Relaxed structures: La2HfRh4Ge3

Biaxial strain was applied to La2HfRh4Ge3 in the (100) plane. Positive strain is tensile. Indices refer to the conventional cell of the ordered crystal (P-4m2). The atoms and the rest of the lattice relaxed, so that the only stress is the imposed one.

La2HfRh4Ge3 (P-4m2), relaxed in PBEsol (VASP):
{"group": "P-4m2", "cell": {"a": 4.17, "c": 10.771}, "sites": [["Ge", "1b", 0.5, 0.5, 0], ["Ge", "2g", 0, 0.5, 0.6235], ["Hf", "1a", 0, 0, 0], ["La", "2g", 0, 0.5, 0.2618], ["Rh", "1c", 0.5, 0.5, 0.5], ["Rh", "1d", 0, 0, 0.5], ["Rh", "2g", 0, 0.5, 0.8549]]}

La2HfRh4Ge3 (P-4m2), -2% biaxial strain in the (100) plane, relaxed in r2SCAN (VASP):
{"group": "Pmm2", "cell": {"a": 4.118, "b": 4.3, "c": 10.646}, "sites": [["Ge", "1b", 0, 0.5, 0.6231], ["Ge", "1c", 0.5, 0, 0.3771], ["Ge", "1d", 0.5, 0.5, 0.0029], ["Hf", "1a", 0, 0, 0.9985], ["La", "1b", 0, 0.5, 0.2602], ["La", "1c", 0.5, 0, 0.7367], ["Rh", "1a", 0, 0, 0.5026], ["Rh", "1b", 0, 0.5, 0.8565], ["Rh", "1c", 0.5, 0, 0.1445], ["Rh", "1d", 0.5, 0.5, 0.4978]]}

La2HfRh4Ge3 (P-4m2), -2% biaxial strain in the (100) plane, relaxed in PBEsol (VASP):
{"group": "Pmm2", "cell": {"a": 4.087, "b": 4.269, "c": 10.555}, "sites": [["Ge", "1b", 0, 0.5, 0.6241], ["Ge", "1c", 0.5, 0, 0.3762], ["Ge", "1d", 0.5, 0.5, 0.0036], ["Hf", "1a", 0, 0, 0.998], ["La", "1b", 0, 0.5, 0.2596], ["La", "1c", 0.5, 0, 0.7369], ["Rh", "1a", 0, 0, 0.503], ["Rh", "1b", 0, 0.5, 0.8567], ["Rh", "1c", 0.5, 0, 0.1443], ["Rh", "1d", 0.5, 0.5, 0.4976]]}

La2HfRh4Ge3 (P-4m2), -1% biaxial strain in the (100) plane, relaxed in r2SCAN (VASP):
{"group": "Pmm2", "cell": {"a": 4.16, "b": 4.25, "c": 10.754}, "sites": [["Ge", "1b", 0, 0.5, 0.6228], ["Ge", "1c", 0.5, 0, 0.3773], ["Ge", "1d", 0.5, 0.5, 0.0014], ["Hf", "1a", 0, 0, 0.9993], ["La", "1b", 0, 0.5, 0.2612], ["La", "1c", 0.5, 0, 0.7373], ["Rh", "1a", 0, 0, 0.5013], ["Rh", "1b", 0, 0.5, 0.8557], ["Rh", "1c", 0.5, 0, 0.1448], ["Rh", "1d", 0.5, 0.5, 0.4989]]}

La2HfRh4Ge3 (P-4m2), -1% biaxial strain in the (100) plane, relaxed in PBEsol (VASP):
{"group": "Pmm2", "cell": {"a": 4.129, "b": 4.219, "c": 10.663}, "sites": [["Ge", "1b", 0, 0.5, 0.6238], ["Ge", "1c", 0.5, 0, 0.3764], ["Ge", "1d", 0.5, 0.5, 0.0018], ["Hf", "1a", 0, 0, 0.999], ["La", "1b", 0, 0.5, 0.2606], ["La", "1c", 0.5, 0, 0.7376], ["Rh", "1a", 0, 0, 0.5015], ["Rh", "1b", 0, 0.5, 0.8557], ["Rh", "1c", 0.5, 0, 0.1448], ["Rh", "1d", 0.5, 0.5, 0.4988]]}

La2HfRh4Ge3 (P-4m2), +1% biaxial strain in the (100) plane, relaxed in r2SCAN (VASP):
{"group": "Pmm2", "cell": {"a": 4.157, "b": 4.244, "c": 10.971}, "sites": [["Ge", "1b", 0, 0.5, 0.6223], ["Ge", "1c", 0.5, 0, 0.3778], ["Ge", "1d", 0.5, 0.5, 0.0014], ["Hf", "1a", 0, 0, 0.9994], ["La", "1b", 0, 0.5, 0.2618], ["La", "1c", 0.5, 0, 0.7365], ["Rh", "1a", 0, 0, 0.5012], ["Rh", "1b", 0, 0.5, 0.8552], ["Rh", "1c", 0.5, 0, 0.1454], ["Rh", "1d", 0.5, 0.5, 0.499]]}

La2HfRh4Ge3 (P-4m2), +1% biaxial strain in the (100) plane, relaxed in PBEsol (VASP):
{"group": "Pmm2", "cell": {"a": 4.122, "b": 4.212, "c": 10.878}, "sites": [["Ge", "1b", 0, 0.5, 0.6234], ["Ge", "1c", 0.5, 0, 0.3767], ["Ge", "1d", 0.5, 0.5, 0.0017], ["Hf", "1a", 0, 0, 0.9992], ["La", "1b", 0, 0.5, 0.2614], ["La", "1c", 0.5, 0, 0.7368], ["Rh", "1a", 0, 0, 0.5014], ["Rh", "1b", 0, 0.5, 0.8549], ["Rh", "1c", 0.5, 0, 0.1456], ["Rh", "1d", 0.5, 0.5, 0.4989]]}

La2HfRh4Ge3 (P-4m2), +2% biaxial strain in the (100) plane, relaxed in r2SCAN (VASP):
{"group": "Pmm2", "cell": {"a": 4.111, "b": 4.287, "c": 11.08}, "sites": [["Ge", "1b", 0, 0.5, 0.622], ["Ge", "1c", 0.5, 0, 0.378], ["Ge", "1d", 0.5, 0.5, 0.0026], ["Hf", "1a", 0, 0, 0.9989], ["La", "1b", 0, 0.5, 0.2615], ["La", "1c", 0.5, 0, 0.7351], ["Rh", "1a", 0, 0, 0.5023], ["Rh", "1b", 0, 0.5, 0.8558], ["Rh", "1c", 0.5, 0, 0.1456], ["Rh", "1d", 0.5, 0.5, 0.4981]]}

La2HfRh4Ge3 (P-4m2), +2% biaxial strain in the (100) plane, relaxed in PBEsol (VASP):
{"group": "Pmm2", "cell": {"a": 4.075, "b": 4.254, "c": 10.986}, "sites": [["Ge", "1b", 0, 0.5, 0.6232], ["Ge", "1c", 0.5, 0, 0.3769], ["Ge", "1d", 0.5, 0.5, 0.0033], ["Hf", "1a", 0, 0, 0.9984], ["La", "1b", 0, 0.5, 0.2611], ["La", "1c", 0.5, 0, 0.7353], ["Rh", "1a", 0, 0, 0.5028], ["Rh", "1b", 0, 0.5, 0.8553], ["Rh", "1c", 0.5, 0, 0.1459], ["Rh", "1d", 0.5, 0.5, 0.4978]]}

La2HfRh4Ge3 (P-4m2), +2% biaxial strain in the (100) plane, other dimensions held, relaxed in r2SCAN (VASP):
{"group": "Pmm2", "cell": {"a": 4.202, "b": 4.287, "c": 11.08}, "sites": [["Ge", "1b", 0, 0.5, 0.6214], ["Ge", "1c", 0.5, 0, 0.3786], ["Ge", "1d", 0.5, 0.5, 0.0013], ["Hf", "1a", 0, 0, 0.9996], ["La", "1b", 0, 0.5, 0.2625], ["La", "1c", 0.5, 0, 0.7358], ["Rh", "1a", 0, 0, 0.501], ["Rh", "1b", 0, 0.5, 0.8562], ["Rh", "1c", 0.5, 0, 0.1445], ["Rh", "1d", 0.5, 0.5, 0.4992]]}

La2HfRh4Ge3 (P-4m2), +2% biaxial strain in the (100) plane, other dimensions held, relaxed in PBEsol (VASP):
{"group": "Pmm2", "cell": {"a": 4.17, "b": 4.254, "c": 10.986}, "sites": [["Ge", "1b", 0, 0.5, 0.6226], ["Ge", "1c", 0.5, 0, 0.3774], ["Ge", "1d", 0.5, 0.5, 0.0016], ["Hf", "1a", 0, 0, 0.9994], ["La", "1b", 0, 0.5, 0.2622], ["La", "1c", 0.5, 0, 0.736], ["Rh", "1a", 0, 0, 0.5012], ["Rh", "1b", 0, 0.5, 0.8557], ["Rh", "1c", 0.5, 0, 0.1449], ["Rh", "1d", 0.5, 0.5, 0.4991]]}
